Relaxed structures: LaZrAs

Films of LaZrAs were cut with (001) or (100) faces. Each has the bulk's composition, and bare surfaces. Indices refer to the conventional cell of the ordered crystal (P4/nmm). The in-plane lattice was held at the bulk's, and all atoms relaxed.

The (001) surface of LaZrAs (P4/nmm), 8.2 Å film, relaxed in r2SCAN (VASP):
6
Lattice="4.2384 0 0 0 4.2384 0 0 0 18.8562" pbc="T T F"
La 0 2.119 6.531
As 2.119 0 7.472
Zr 0 0 9.428
Zr 2.119 2.119 9.428
As 0 2.119 11.385
La 2.119 0 12.325

The (001) surface of LaZrAs (P4/nmm), 8.2 Å film, relaxed in PBEsol (VASP):
6
Lattice="4.1813 0 0 0 4.1813 0 0 0 18.8562" pbc="T T F"
La 0 2.091 6.539
As 2.091 0 7.497
Zr 0 0 9.428
Zr 2.091 2.091 9.428
As 0 2.091 11.359
La 2.091 0 12.318

The (100) surface of LaZrAs (P4/nmm), 10.4 Å film, relaxed in r2SCAN (VASP):
15
Lattice="4.2384 0 0 0 8.3173 0 0 0 21.3566" pbc="T T F"
La 0 5.429 6.392
Zr 2.119 0.044 6.45
As 0 1.899 6.564
La 2.119 2.974 8.514
As 2.119 6.32 8.501
Zr 0 8.266 8.607
As 0 1.995 10.678
La 0 5.395 10.678
Zr 2.119 8.293 10.678
Zr 0 8.266 12.749
La 2.119 2.974 12.843
As 2.119 6.32 12.855
As 0 1.899 14.793
Zr 2.119 0.044 14.906
La 0 5.429 14.964

The (100) surface of LaZrAs (P4/nmm), 10.4 Å film, relaxed in PBEsol (VASP):
15
Lattice="4.1813 0 0 0 8.2151 0 0 0 21.3566" pbc="T T F"
Zr 2.091 0.012 6.492
La 0 5.325 6.501
As 0 1.855 6.596
La 2.091 2.957 8.522
As 2.091 6.261 8.546
Zr 0 8.175 8.637
Zr 2.091 0.018 10.678
As 0 2.006 10.678
La 0 5.333 10.678
Zr 0 8.175 12.72
La 2.091 2.957 12.835
As 2.091 6.261 12.811
As 0 1.855 14.76
Zr 2.091 0.012 14.864
La 0 5.325 14.856
